BaNdV2O5 (P4/mmm)

The starting structure is that of BaNdCo2O5 (Pmmm), with Co replaced by V.

Structure relaxed by PBEsol in the program VASP. Also run on that structure: r2SCAN+rVV10 (VASP). Relaxed separately: the machine-learned potential PET-OMat-S.

Computing times, on virtual CPUs of a shared AMD EPYC server
Method | k-points | One run
PBEsol (VASP) | 9×9×5 | 4.8 min on 8 CPUs
r2SCAN+rVV10 (VASP) | 9×9×5 | 14 min on 4 CPUs
PET-OMat-S | n/a | under 1 s on 1 CPU
One run is the wall time to compute the 9-atom cell from scratch, at fixed geometry with those k-points, plus any analysis of its bands, orbitals and charges, which differs between methods.

PBEsol often misses the gap of magnetic compounds like this one. PBEsol: Without U the 4f levels lie too near the Fermi level. r2SCAN+rVV10: Without U the 4f levels lie too near the Fermi level. The density of states is a broadened average over interpolated bands, and can be 20% or more from the value at the Fermi level itself. The spins were started parallel, and another order may lie lower. A review of the runs doubts the formation energy, density of states and spin moment per atom from PBEsol (VASP), as the run may have ended in a false, metastable or unconverged electronic or spin state.

Property | Method and value
Formation energy (eV/atom) | PBEsol gives −2.757
Spin moment per atom (μB) | PBEsol gives 0.35, r2SCAN+rVV10 gives 0.71
Volume per atom (Å³) | PBEsol gives 12.17, PET-OMat-S gives 13.81
Bulk modulus (GPa) | PET-OMat-S gives 130
Density of states at E_F (states/eV per atom) | PBEsol gives 1.39, r2SCAN+rVV10 gives 0.61

It has no band gap in PBEsol, and the states at the Fermi level are mainly Nd f and V d. With 11×11×6 k-points in place of 9×9×5, PBEsol gives a spin moment per atom of 0.44 μB and a density of states at E_F of 1.01 states/eV per atom.

At 0 K, PET-OMat-S finds no imaginary vibration in a supercell of 36 atoms.

data_BaNdV2O5
_symmetry_space_group_name_H-M 'P4/mmm'
_symmetry_Int_Tables_number 123
_cell_length_a 3.868
_cell_length_b 3.868
_cell_length_c 7.319
_cell_angle_alpha 90
_cell_angle_beta 90
_cell_angle_gamma 90
loop_
_atom_site_label
_atom_site_fract_x
_atom_site_fract_y
_atom_site_fract_z
O1 0 0.5 0.2153
O2 0 0 0.5
V1 0 0 0.2307
Ba1 0.5 0.5 0.5
Nd1 0.5 0.5 0